HfZrNb2S8 (P2/m)

HfZrNb2S8 was built from HfZrTi2O8 (P2/m; itself made from ZrO2 by substitution) by replacing Ti by Nb, then replacing O by S.

How was it computed?
Structure relaxed by PBE in the program Quantum ESPRESSO.

Computing times, on virtual CPUs of a shared server
Method | k-points | One run
PBE (Quantum ESPRESSO) | 5×7×5 | 5.1 min on 8 CPUs
One run is the wall time to compute the 12-atom cell from scratch, at fixed geometry with those k-points, plus any analysis of its bands, orbitals and charges, which differs between methods.

A machine-learned potential finds that this structure, once disturbed, distorts and gains at least 265 meV per atom. The density of states is a broadened average over interpolated bands, and can be 20% or more from the value at the Fermi level itself. The formation energy's elemental references include the S8 molecule. A review of the runs doubts the density of states, as the average over energy may be centred away from the program's own Fermi level. A review of the runs doubts the density of states, as the average over energy may be far from the value at the Fermi level itself, and can even change the other way.

What does the calculation predict?
Method | Formation energy (eV/atom) | Volume per atom (Å³) | Density of states within 0.4 eV of E_F (states/eV per atom)
PBE | −0.899 | 18.98 | 0.66

It has no band gap in PBE, and the states at the Fermi level are mainly Nb d and S p. The machine-learned potential MACE-MPA-0 has no result, as it relaxes the crystal to another structure.

Where are the atoms?
The crystal is monoclinic (P2/m). Its primitive cell in JSON:
{"lattice_angstrom": [[-2.4337, 0.0, -7.3793], [0.0, 3.8808, 0.0], [7.892, 0.0, -0.1885]], "species": ["S", "S", "S", "S", "S", "S", "S", "S", "Nb", "Nb", "Zr", "Hf"], "fractional": [[0.1388, 0.5, 0.8716], [0.3682, 0.5, 0.6455], [0.1361, 0.0, 0.3539], [0.3611, 0.0, 0.1277], [0.6389, 0.0, 0.8723], [0.8639, 0.0, 0.6461], [0.6318, 0.5, 0.3545], [0.8612, 0.5, 0.1284], [0.0, 0.0, 0.0], [0.5, 0.5, 0.0], [0.0, 0.5, 0.5], [0.5, 0.0, 0.5]]}